Relaxed structures: BaGa2As2

Biaxial strain was applied to BaGa2As2 in the (010) plane. Positive strain is tensile. The atoms and the rest of the lattice relaxed, so that the only stress is the imposed one.

BaGa2As2 (P21/c), -1.5% biaxial strain in the (010) plane, relaxed in PBEsol (GPAW):
{"group": "P2_1/c", "cell": {"a": 7.338, "b": 9.995, "c": 7.523, "beta": 115.59}, "sites": [["As", "4e", 0.2191, 0.1109, 0.5338], ["As", "4e", 0.2726, 0.6821, 0.4554], ["Ba", "4e", 0.4096, 0.1001, 0.2161], ["Ga", "4e", 0.0541, 0.711, 0.6308], ["Ga", "4e", 0.0631, 0.0117, 0.7426]]}

BaGa2As2 (P21/c), -3% biaxial strain in the (010) plane, relaxed in PBEsol (GPAW):
{"group": "P2_1/c", "cell": {"a": 7.226, "b": 10.126, "c": 7.409, "beta": 115.59}, "sites": [["As", "4e", 0.2227, 0.111, 0.5355], ["As", "4e", 0.2735, 0.68, 0.4582], ["Ba", "4e", 0.4099, 0.1014, 0.2151], ["Ga", "4e", 0.0523, 0.712, 0.6334], ["Ga", "4e", 0.062, 0.0114, 0.7432]]}

BaGa2As2 (P21/c), -4.5% biaxial strain in the (010) plane, relaxed in PBEsol (GPAW):
{"group": "P2_1/c", "cell": {"a": 7.114, "b": 10.263, "c": 7.294, "beta": 115.59}, "sites": [["As", "4e", 0.2264, 0.1113, 0.5378], ["As", "4e", 0.2741, 0.6776, 0.4614], ["Ba", "4e", 0.4106, 0.1026, 0.2146], ["Ga", "4e", 0.0503, 0.713, 0.6364], ["Ga", "4e", 0.0603, 0.0112, 0.7437]]}

BaGa2As2 (P21/c), -4.5% biaxial strain in the (010) plane, other dimensions held, relaxed in PBEsol (GPAW):
{"group": "P2_1/c", "cell": {"a": 7.114, "b": 9.871, "c": 7.294, "beta": 115.59}, "sites": [["As", "4e", 0.2225, 0.1199, 0.5425], ["As", "4e", 0.2875, 0.6894, 0.4557], ["Ba", "4e", 0.4014, 0.088, 0.2163], ["Ga", "4e", 0.0584, 0.7049, 0.6274], ["Ga", "4e", 0.0622, 0.0041, 0.7428]]}
